Relaxed structures: HfCo2

One point defect at a time was put into HfCo2: Hf vacancy; N interstitial; H interstitial. The perfect cell has 24 atoms. Its lattice was held, and the atoms relaxed.

HfCo2 (Fd-3m), spin-polarized, relaxed in PBEsol:
{"group": "Fd-3m", "origin": 2, "cell": {"a": 6.77}, "sites": [["Co", "16d", 0, 0, 0.5], ["Hf", "8a", 0.125, 0.125, 0.125]]}

A neutral Hf vacancy in HfCo2 (Fd-3m), 24-atom cell, spin-polarized, relaxed in PBEsol:
{"group": "P-43m", "cell": {"a": 6.77}, "sites": [["Co", "4e", 0.3768, 0.3768, 0.6232], ["Co", "12i", 0.1317, 0.1317, 0.6153], ["Hf", "3c", 0, 0.5, 0.5], ["Hf", "4e", 0.2137, 0.2137, 0.2137]]}

A neutral N interstitial in HfCo2 (Fd-3m), 24-atom cell, spin-polarized, relaxed in PBEsol:
25
Lattice="0 6.7702 0 0 0 -6.7702 -6.7702 0 0" pbc="T T T"
Hf -3.412 3.358 -6.691
Co -2.487 0.845 -5.979
Co -0.849 2.568 -5.978
Co -5.925 4.283 -5.979
Co -4.202 5.921 -5.978
Hf -5.328 1.442 -5.381
Hf -1.668 5.102 -5.058
Co -0.85 0.845 -4.255
Co -5.925 5.921 -4.255
N -4.173 2.597 -4.228
Co -2.38 2.602 -4.221
Co -4.168 4.39 -4.221
Hf -3.412 0.133 -3.465
Hf -6.637 3.359 -3.465
Co -0.835 5.936 -2.606
Co -5.926 0.845 -2.541
Co -2.465 4.305 -2.518
Co -4.168 2.602 -2.435
Hf -1.668 1.767 -1.722
Hf -5.004 5.102 -1.722
Co -4.202 0.845 -0.903
Co -5.925 2.568 -0.903
Co -0.834 4.218 -0.888
Co -2.552 5.936 -0.888
Hf -0.125 6.645 -0.179

A neutral H interstitial in HfCo2 (Fd-3m), 24-atom cell, spin-polarized, relaxed in PBEsol:
25
Lattice="0 6.7702 0 0 0 -6.7702 -6.7702 0 0" pbc="T T T"
Co -2.532 0.83 -5.944
Co -0.848 2.527 -5.945
Co -5.94 4.238 -5.944
Co -4.244 5.923 -5.945
Hf -5.128 1.643 -5.108
Hf -1.707 5.063 -5.085
H -3.738 3.032 -4.949
Co -0.848 0.831 -4.241
Co -2.472 2.501 -4.194
Co -4.27 4.298 -4.194
Co -5.939 5.922 -4.241
Hf -3.391 0.004 -3.392
Hf -6.766 3.38 -3.392
Co -0.854 5.916 -2.554
Co -5.926 0.845 -2.548
Co -4.237 2.534 -2.534
Co -2.533 4.237 -2.538
Hf -1.675 1.678 -1.709
Hf -5.092 5.096 -1.709
Co -4.238 0.841 -0.855
Co -5.929 2.533 -0.855
Co -0.849 4.222 -0.856
Co -2.548 5.921 -0.856
Hf -3.389 3.382 -0.087
Hf -0.032 6.739 -0.016
